Fe3PtNi3 (R3m)

The starting structure is that of Ni (Fm-3m), with 3/7 of the Ni replaced by Fe and 1/7 of the Ni replaced by Pt in one ordered arrangement.

How was it computed?
The geometry is from PBE (VASP, 450 eV cutoff) under symmetry constraints. Single-point runs followed with r2SCAN (VASP). Values from the machine-learned potential PET-OMat-S follow a separate relaxation.

Computing times, on virtual CPUs of a shared server
Method | k-points | One run
PBE (VASP) | 15×15×15 | 5.4 min on 16 CPUs
r2SCAN (VASP) | 15×15×15 | 20 min on 16 CPUs
PET-OMat-S | n/a | under 1 s on 1 CPU
One run is the wall time to compute the 7-atom cell from scratch, at fixed geometry with those k-points, plus any analysis of its bands, orbitals and charges, which differs between methods.

A machine-learned potential finds that this structure, once disturbed, distorts and gains at least 8 meV per atom. The density of states is a broadened average over interpolated bands, and can be 20% or more from the value at the Fermi level itself. The spins were started parallel, and another order may lie lower.

What does the calculation predict?
Property | Method and value
Formation energy (eV/atom) | PBE gives 0.009, PET-OMat-S gives 0.008
Spin moment per atom (μB) | PBE gives 1.46, r2SCAN gives 1.61
Volume per atom (Å³) | PBE gives 12.24, PET-OMat-S gives 12.13
Density of states at E_F (states/eV per atom) | PBE gives 0.97, r2SCAN gives 0.85

It has no band gap in PBE, and the states at the Fermi level are mainly Ni d and Fe d.

What is known of its stability?
At 0 K, PET-OMat-S finds a vibration that is very soft or unstable.

Where are the atoms?
The crystal is trigonal (R3m). Its primitive cell in POSCAR format:
Fe3PtNi3
1.0
-1.302 -2.2551 0
2.604 0 0
0 1.5034 14.5917
Fe Ni Pt
3 3 1
Direct
0.5791 0.2896 0.8687
0.2837 0.1418 0.4255
0.8535 0.4267 0.2802
0.0034 0.0017 0.0051
0.7069 0.8534 0.5603
0.4298 0.7149 0.1447
0.1436 0.5718 0.7154